Relaxed structures from a DFT study of Se on O's site in Ga2O3 (C2/m)

They can include metastable forms and reference structures, such as a clean host or a free molecule. Learned potentials proposed many of the starting structures, and made any amorphous part.

A periodic cell (Ga32O47Se, charge +5, net moment 1 μB), relaxed in DD-RSH-CAM:
80
Lattice="7.5168 1.5199 -5.6385 -6.1282 7.5993 -0.0024 4.7396 7.5993 5.6432" pbc="T T T"
Ga 1.547 9.264 -5.39
O 3.526 6.08 -5.263
Ga 5.425 5.907 -4.799
Ga 5.266 3.04 -4.506
O 7.199 3.02 -4.248
Ga 8.226 4.508 -3.939
Ga 2.318 5.965 -3.873
O 1.852 7.875 -3.929
O 5.019 1.488 -3.411
O 4.942 4.593 -3.444
O 4.511 7.947 -3.247
Se 3.044 8.802 -3.114
O 2.469 3.004 -2.23
O 2.522 6.012 -2.077
O 8.72 7.666 -2.119
O 2.509 12.183 -2.15
Ga 5.41 4.58 -1.666
Ga -0.583 9.133 -1.676
Ga 5.416 10.709 -1.689
Ga -0.621 6.054 -1.612
Ga 5.453 13.706 -1.555
Ga 5.413 7.616 -1.501
O 6.389 6.12 -1.416
O 0.355 7.596 -1.352
O 6.342 9.15 -1.408
O 0.343 10.679 -1.417
O 0.261 4.488 -1.318
O 6.43 12.175 -1.333
Ga 2.343 1.511 -1.133
Ga 2.168 4.452 -0.992
Ga 8.325 6.124 -1.039
Ga 8.169 9.154 -1.021
Ga 2.108 7.388 -0.752
Ga 2.109 10.875 -0.793
O 3.992 7.625 -0.383
O -1.954 9.132 -0.417
O 4.021 10.63 -0.444
O 4.094 4.527 -0.332
O -1.974 6.097 -0.266
O 4.085 13.725 -0.277
O 10.45 9.03 -0.196
O -4.065 7.663 0.226
O 1.996 9.153 0.268
O 2.051 2.993 0.379
O 8.061 7.645 0.354
O 8.182 10.575 0.368
O 2.006 5.954 0.462
O 2.036 12.271 0.47
Ga -2.02 7.727 0.875
Ga 3.912 9.169 0.955
Ga 3.918 5.984 1.052
Ga -2.184 10.672 1.08
Ga 3.986 12.228 1.112
Ga 3.653 15.191 1.091
O 5.785 9.122 1.334
O 5.782 6.084 1.388
O -0.24 7.569 1.416
O -0.263 10.626 1.383
O 5.904 12.211 1.372
O -0.321 4.539 1.465
Ga 6.785 10.621 1.63
Ga 6.721 7.605 1.68
Ga 0.724 9.12 1.686
Ga 0.64 12.179 1.715
Ga 0.693 6.03 1.768
O 3.46 7.593 2.022
O -2.508 9.101 2.157
O 3.646 10.648 2.165
O 3.645 4.562 2.298
O 3.715 13.736 2.257
O 1.183 15.171 3.395
O 1.191 9.076 3.462
O 1.111 12.177 3.474
Ga 3.728 7.527 3.737
Ga 4.069 10.56 3.943
O 4.918 8.924 4.291
O -1.174 13.814 4.457
Ga 0.817 10.62 4.577
Ga 0.887 13.684 4.573
O 2.708 10.565 5.227

A periodic cell (Ga32O47Se, charge +4), relaxed in DD-RSH-CAM:
80
Lattice="7.5168 1.5199 -5.6385 -6.1282 7.5993 -0.0024 4.7396 7.5993 5.6432" pbc="T T T"
O 3.526 6.059 -5.259
Ga 1.636 9.271 -5.294
Ga 5.428 5.895 -4.809
Ga 5.274 3.028 -4.514
O 7.182 3.066 -4.271
Ga 8.242 4.515 -3.924
Ga 2.305 5.982 -3.884
O 1.817 7.872 -3.934
O 5.026 1.489 -3.399
O 4.952 4.584 -3.449
O 4.447 8.032 -3.156
Se 2.88 8.76 -2.846
O 2.464 2.992 -2.234
O 2.529 5.942 -2.095
O 8.69 7.671 -2.147
O 2.503 12.195 -2.133
Ga 5.41 4.578 -1.67
Ga -0.594 9.119 -1.652
Ga 5.405 10.707 -1.695
Ga -0.634 6.053 -1.596
Ga 5.459 13.707 -1.563
Ga 5.398 7.62 -1.502
O 6.385 6.123 -1.417
O 6.336 9.153 -1.385
O 0.345 10.67 -1.417
O 0.253 4.486 -1.313
O 0.337 7.582 -1.332
O 6.424 12.174 -1.327
Ga 2.366 1.478 -1.175
Ga 8.326 6.14 -1.055
Ga 2.162 4.441 -0.984
Ga 8.17 9.158 -1.045
Ga 2.153 7.404 -0.846
Ga 2.107 10.873 -0.778
O -1.962 9.137 -0.409
O 4.013 10.61 -0.446
O 4.098 4.53 -0.335
O -1.985 6.072 -0.254
O 4.037 7.573 -0.303
O 4.088 13.728 -0.286
O 10.478 9.024 -0.178
O -4.022 7.661 0.136
O 8.081 7.648 0.335
O 1.995 9.161 0.304
O 2.052 3.021 0.391
O 2.001 5.994 0.44
O 8.187 10.564 0.369
O 2.048 12.276 0.478
Ga -2.151 7.733 0.944
Ga 3.91 6.018 1.048
Ga 3.895 9.155 0.985
Ga -2.178 10.695 1.067
Ga 3.989 12.231 1.117
Ga 3.676 15.2 1.09
O 5.782 9.125 1.341
O 5.787 6.082 1.386
O -0.315 7.572 1.425
O -0.256 10.646 1.366
O 5.9 12.208 1.36
O -0.32 4.54 1.462
Ga 6.729 7.605 1.639
Ga 6.787 10.623 1.625
Ga 0.671 6.056 1.729
Ga 0.68 9.109 1.672
Ga 0.648 12.185 1.716
O 3.463 7.602 2.081
O -2.481 9.175 2.16
O 3.66 10.651 2.175
O 3.65 4.589 2.293
O 3.727 13.738 2.258
O 1.228 15.155 3.33
O 1.15 9.087 3.451
O 1.117 12.177 3.472
Ga 3.808 7.52 3.783
Ga 4.083 10.548 3.953
O 4.957 8.929 4.314
O -1.138 13.789 4.461
Ga 0.81 10.625 4.576
Ga 0.903 13.698 4.557
O 2.702 10.556 5.211

A periodic cell (Ga32O47Se, charge +3, net moment 1 μB), relaxed in DD-RSH-CAM:
80
Lattice="7.5168 1.5199 -5.6385 -6.1282 7.5993 -0.0024 4.7396 7.5993 5.6432" pbc="T T T"
O 3.434 6.106 -5.283
Ga 1.656 9.135 -5.125
Ga 5.323 6.04 -4.615
Ga 5.263 3.063 -4.535
O 7.195 3.057 -4.272
O 1.061 7.633 -4.285
Ga 8.225 4.558 -3.952
Ga 2.109 6.153 -3.966
O 5.041 7.571 -3.474
O 4.979 1.53 -3.396
O 4.968 4.572 -3.417
O 4.57 10.185 -3.069
Se 3.033 9.416 -2.775
O 2.519 3.006 -2.181
O 2.462 6.102 -2.158
O 8.72 7.654 -2.17
O 2.503 12.213 -2.158
Ga 5.489 4.596 -1.684
Ga -0.604 6.055 -1.654
Ga 5.459 7.59 -1.684
Ga -0.658 9.127 -1.645
Ga 5.429 13.695 -1.624
O 0.347 7.621 -1.357
Ga 5.487 10.628 -1.407
O 6.413 12.157 -1.391
O 0.307 4.505 -1.325
O 6.449 6.107 -1.342
O 6.438 9.102 -1.333
O 0.302 10.655 -1.345
Ga 2.283 1.467 -1.128
Ga 2.184 4.524 -1.07
Ga 8.37 6.144 -1.023
Ga 8.33 9.141 -0.997
Ga 2.143 7.431 -0.797
Ga 2.143 10.815 -0.844
O 4.099 4.602 -0.415
O -1.986 6.06 -0.412
O 4.052 7.648 -0.438
O -1.989 9.11 -0.27
O 10.324 9.143 -0.312
O 4.086 13.665 -0.337
O 4.082 10.685 -0.24
O -4.043 7.578 0.144
O 2.015 9.129 0.325
O 2.099 2.996 0.422
O 2.033 6.012 0.44
O 8.204 7.628 0.364
O 8.165 10.627 0.379
O 2.027 12.187 0.465
Ga -2.129 7.468 0.913
Ga -2.154 10.786 0.87
Ga 3.951 6.062 1.033
Ga 3.942 9.168 1.036
Ga 3.968 12.176 1.143
Ga 3.897 15.179 1.115
O -0.284 4.545 1.394
O 5.82 6.1 1.361
O -0.293 7.603 1.403
O 5.836 9.138 1.373
O -0.339 10.604 1.399
O 5.883 12.196 1.401
Ga 6.823 7.616 1.603
Ga 0.666 6.058 1.732
Ga 0.704 9.116 1.691
Ga 6.822 10.658 1.683
Ga 0.629 12.161 1.683
O 3.532 7.613 2.07
O 3.672 4.555 2.207
O 3.641 10.615 2.273
O 3.635 13.675 2.25
O 1.202 15.187 3.341
O 1.078 12.146 3.437
O 1.158 9.117 3.462
Ga 3.879 7.587 3.796
Ga 4.056 10.585 4.05
O -1.157 13.775 4.327
O 4.995 8.982 4.38
Ga 0.881 13.675 4.498
Ga 0.817 10.649 4.62
O 2.684 10.642 5.298

A periodic cell (Ga32O47Se, charge +2), relaxed in DD-RSH-CAM:
80
Lattice="7.5168 1.5199 -5.6385 -6.1282 7.5993 -0.0024 4.7396 7.5993 5.6432" pbc="T T T"
O 3.428 6.109 -5.284
Ga 5.247 3.055 -4.584
Ga 5.325 6.032 -4.631
Ga 1.879 9.17 -4.589
O 7.142 3.134 -4.369
O 1.062 7.598 -4.314
Ga 2.113 6.121 -3.965
Ga 8.224 4.566 -3.945
O 5.084 7.536 -3.478
O 5.006 1.526 -3.412
O 4.952 4.562 -3.439
O 4.599 10.17 -3.07
Se 3.085 9.333 -2.576
O 2.534 3.015 -2.186
O 2.484 6.083 -2.163
O 8.667 7.64 -2.19
O 2.495 12.255 -2.162
Ga 5.457 4.584 -1.7
Ga -0.617 6.081 -1.665
Ga 5.426 7.575 -1.667
Ga -0.669 9.126 -1.647
O 0.369 7.633 -1.373
Ga 5.495 10.608 -1.418
O 0.292 10.656 -1.356
O 6.402 12.15 -1.398
O 0.305 4.535 -1.341
O 6.42 6.086 -1.344
O 6.43 9.074 -1.311
Ga 2.233 1.478 -1.122
Ga 2.185 4.526 -1.065
Ga 8.337 6.156 -1.027
Ga 8.341 9.134 -1.03
Ga 2.145 10.836 -0.883
Ga 2.192 7.435 -0.818
O 4.084 4.584 -0.421
O -2 6.074 -0.422
O 10.222 9.13 -0.351
O 4.076 13.674 -0.354
O 4.088 7.562 -0.332
O -2.002 9.113 -0.284
O 4.097 10.685 -0.232
O -4.037 7.578 0.171
O 2.03 9.117 0.34
O 2.087 2.989 0.419
O 2.027 6.026 0.442
O 8.179 7.608 0.368
O 8.144 10.638 0.371
O 2.021 12.183 0.452
Ga -2.154 7.471 0.941
Ga -2.163 10.776 0.859
Ga 3.946 6.095 1.082
Ga 3.928 9.157 1.094
Ga 3.958 12.182 1.124
Ga 3.895 15.193 1.062
O -0.284 4.541 1.361
O 5.826 6.085 1.373
O -0.305 7.609 1.381
O 5.832 9.138 1.382
O -0.342 10.605 1.384
O 5.875 12.188 1.399
Ga 6.81 7.609 1.616
Ga 0.643 6.062 1.711
Ga 0.697 9.114 1.671
Ga 6.818 10.652 1.685
Ga 0.632 12.152 1.681
O 3.648 4.539 2.186
O 3.561 7.62 2.182
O 3.642 13.693 2.23
O 3.613 10.646 2.264
O 1.11 9.126 3.445
O 1.094 12.141 3.43
O 1.182 15.19 3.359
Ga 3.988 7.593 3.933
Ga 4.051 10.614 4.035
Ga -2.106 12.158 3.988
O 5.028 9.071 4.306
O -1.127 13.696 4.263
Ga 0.831 13.667 4.503
Ga 0.803 10.65 4.601
O 2.662 10.655 5.267

A periodic cell (Ga32O47Se, charge +1, net moment 1 μB), relaxed in DD-RSH-CAM:
80
Lattice="7.5168 1.5199 -5.6385 -6.1282 7.5993 -0.0024 4.7396 7.5993 5.6432" pbc="T T T"
O 3.432 6.114 -5.247
Ga 5.255 3.069 -4.581
Ga 5.315 6.082 -4.597
Ga 1.868 9.124 -4.6
O 7.157 3.099 -4.368
O 1.038 7.547 -4.363
Ga 8.21 4.552 -3.952
Ga 2.1 6.094 -3.939
O 5.028 1.524 -3.433
O 4.974 4.578 -3.417
O 5.033 7.632 -3.43
Se 2.855 9.122 -2.478
O 2.524 3.004 -2.207
O 8.638 7.639 -2.183
O 2.486 12.228 -2.167
O 2.488 5.997 -2.149
Ga -0.663 9.115 -1.659
Ga 5.423 4.565 -1.647
Ga -0.665 6.06 -1.648
Ga 5.445 7.597 -1.629
Ga 5.453 10.664 -1.624
Ga 5.428 13.7 -1.618
O 0.328 7.591 -1.371
O 0.313 10.646 -1.374
O 0.283 4.525 -1.334
O 6.41 6.08 -1.339
O 6.404 9.128 -1.335
O 6.416 12.183 -1.338
Ga 2.24 1.485 -1.119
Ga 2.189 4.472 -1.019
Ga 8.325 6.141 -1.037
Ga 8.317 9.147 -1.025
Ga 2.175 7.408 -0.866
Ga 2.163 10.824 -0.868
O -2.014 6.083 -0.365
O -2.01 9.107 -0.374
O 10.216 9.13 -0.364
O 4.06 13.681 -0.355
O 4.086 4.528 -0.346
O 4.104 7.544 -0.314
O 4.111 10.695 -0.303
O -4.054 7.598 0.18
O 2.046 3.006 0.393
O 2.037 6.013 0.43
O 8.161 7.618 0.365
O 2.045 9.129 0.371
O 8.152 10.642 0.386
O 2.039 12.201 0.438
Ga -2.144 7.601 1.001
Ga -2.194 10.631 1.05
Ga 3.951 6.041 1.075
Ga 3.931 9.13 1.057
Ga 3.965 12.174 1.096
Ga 3.875 15.183 1.058
O -0.251 7.599 1.348
O -0.299 4.549 1.393
O 5.836 6.073 1.388
O 5.825 9.12 1.376
O -0.277 10.633 1.363
O 5.859 12.176 1.402
Ga 6.802 7.6 1.628
Ga 0.665 6.062 1.7
Ga 0.703 9.122 1.684
Ga 6.798 10.64 1.668
Ga 0.665 12.159 1.698
O 3.634 4.542 2.234
O 3.561 7.594 2.172
O -2.48 9.095 2.212
O 3.613 10.634 2.232
O 3.617 13.677 2.231
O 1.182 15.185 3.364
O 1.112 9.136 3.46
O 1.123 12.156 3.455
Ga 3.983 7.599 3.919
Ga 4.033 10.613 4.015
O 5.021 9.077 4.274
O -1.109 13.718 4.272
Ga 0.847 13.684 4.538
Ga 0.798 10.659 4.623
O 2.664 10.656 5.281

A periodic cell (Ga32O47Se), relaxed in DD-RSH-CAM:
80
Lattice="7.5168 1.5199 -5.6385 -6.1282 7.5993 -0.0024 4.7396 7.5993 5.6432" pbc="T T T"
O 3.428 6.101 -5.25
Ga 5.27 3.053 -4.596
Ga 5.336 6.063 -4.617
O 7.173 3.079 -4.367
O 1.05 7.552 -4.361
Ga 1.954 9.115 -4.377
Ga 8.222 4.536 -3.959
Ga 2.1 6.096 -3.94
O 5.135 7.574 -3.482
O 5.027 1.514 -3.447
O 4.983 4.562 -3.431
Se 3.013 9.123 -2.354
O 2.518 3.015 -2.205
O 2.5 6.004 -2.156
O 8.61 7.632 -2.191
O 2.481 12.228 -2.176
Ga 5.413 4.575 -1.656
Ga -0.685 6.058 -1.668
Ga 5.387 7.618 -1.654
Ga -0.662 9.113 -1.673
Ga 5.398 10.64 -1.652
O 0.281 4.535 -1.35
O 0.298 7.578 -1.376
O 0.281 10.656 -1.373
O 6.382 6.097 -1.346
O 6.385 9.126 -1.334
O 6.39 12.164 -1.339
Ga 2.235 1.494 -1.097
Ga 2.187 4.495 -1.018
Ga 8.299 6.131 -1.041
Ga 8.291 9.139 -1.03
Ga 2.154 7.455 -0.891
Ga 2.141 10.782 -0.901
O 4.079 4.535 -0.353
O -2.03 6.069 -0.395
O -2.015 9.108 -0.402
O 10.195 9.129 -0.371
O 4.054 13.696 -0.371
O 4.116 7.522 -0.262
O 4.122 10.723 -0.262
O -4.055 7.594 0.211
O 2.053 3.002 0.383
O 2.027 6.031 0.413
O 8.151 7.617 0.364
O 2.039 9.127 0.426
O 8.147 10.642 0.391
O 2.031 12.199 0.404
Ga -2.155 7.598 1.008
Ga -2.166 10.65 1.023
Ga 3.888 15.185 1.032
Ga 3.946 6.066 1.08
Ga 3.917 9.129 1.077
Ga 3.962 12.167 1.074
O -0.25 7.598 1.325
O -0.254 10.656 1.341
O -0.271 4.525 1.351
O 5.842 6.074 1.397
O 5.819 9.129 1.389
O 5.855 12.183 1.409
Ga 6.794 7.608 1.634
Ga 0.651 6.058 1.685
Ga 0.677 9.125 1.695
Ga 6.793 10.647 1.67
Ga 0.687 12.169 1.692
O 3.63 4.555 2.22
O 3.573 7.597 2.216
O -2.374 9.147 2.157
O 3.6 10.646 2.245
O 3.604 13.675 2.207
O 1.163 15.189 3.376
O 1.083 9.134 3.47
O 1.112 12.151 3.458
Ga 4.011 7.598 3.965
Ga 4.037 10.618 4.016
Ga -2.092 12.169 4.005
O 5.028 9.094 4.274
O -1.107 13.697 4.27
Ga 0.773 10.652 4.627
Ga 0.833 13.684 4.553
O 2.663 10.645 5.275

A periodic cell (Ga32O47Se, charge +6), relaxed in r2SCAN:
80
Lattice="7.5168 1.5199 -5.6385 -6.1282 7.5993 -0.0024 4.7396 7.5993 5.6432" pbc="T T T"
O 3.42 6.198 -5.255
Ga 1.372 9.155 -5.169
Ga 5.326 6.022 -4.671
Ga 5.193 3.129 -4.5
O 7.108 3.042 -4.159
O 1.002 7.685 -4.111
Ga 2.034 6.147 -3.98
Ga 8.17 4.532 -3.943
O 4.805 1.531 -3.474
O 4.828 4.669 -3.406
O 4.808 7.81 -3.284
Se 3.708 9.136 -3.332
O 2.58 3.07 -2.212
O 2.366 6.17 -2.155
O 2.58 12.128 -2.174
O 8.861 7.61 -2.081
Ga -0.671 9.2 -1.816
Ga 5.428 4.612 -1.683
Ga -0.65 5.914 -1.741
Ga 5.402 13.704 -1.609
Ga 5.529 7.605 -1.466
Ga 5.52 10.678 -1.476
O 6.477 6.087 -1.366
O 0.304 10.673 -1.424
O 6.457 12.203 -1.394
O 0.286 4.425 -1.32
O 6.476 9.142 -1.314
O 0.075 7.581 -1.164
Ga 2.228 1.61 -1.105
Ga 2.184 4.547 -1.061
Ga 8.382 6.089 -0.989
Ga 8.356 9.125 -0.961
Ga 2.101 10.823 -0.864
Ga 2.055 7.434 -0.79
O 4.092 4.585 -0.368
O 4.021 7.635 -0.413
O -1.997 9.184 -0.38
O 4.037 10.593 -0.377
O -2 6.022 -0.349
O 10.351 9.12 -0.297
O 4.099 13.638 -0.284
O 1.968 9.126 0.173
Ga -1.358 7.611 0.335
O 2.05 2.954 0.401
O 2.007 5.963 0.411
O 8.157 7.609 0.396
O 8.144 10.658 0.351
O 2.006 12.187 0.437
O -4.172 7.616 0.616
Ga 3.947 6.045 1.021
Ga 3.971 9.13 0.974
Ga -2.185 10.731 0.976
Ga 3.919 12.139 1.109
Ga 3.843 15.135 1.115
O 5.81 6.126 1.447
O -0.316 10.57 1.403
O 5.821 12.184 1.384
O -0.342 4.583 1.484
O 5.832 9.108 1.451
O -0.116 7.585 1.612
Ga 0.855 9.166 1.743
Ga 6.809 10.662 1.664
Ga 0.617 12.158 1.688
Ga 0.805 5.981 1.835
Ga 6.868 7.613 1.753
O 3.398 7.609 2.022
O 3.604 4.558 2.233
O 3.556 10.564 2.21
O 3.477 13.636 2.236
O -2.682 8.925 2.339
O 1.172 12.12 3.433
O 1.321 9.099 3.498
O 1.168 15.192 3.581
Ga 3.82 7.56 3.727
Ga 4.008 10.518 3.998
O 4.985 8.935 4.424
O -1.162 13.798 4.416
Ga 0.817 13.581 4.53
Ga 0.832 10.617 4.594
O 2.687 10.645 5.316
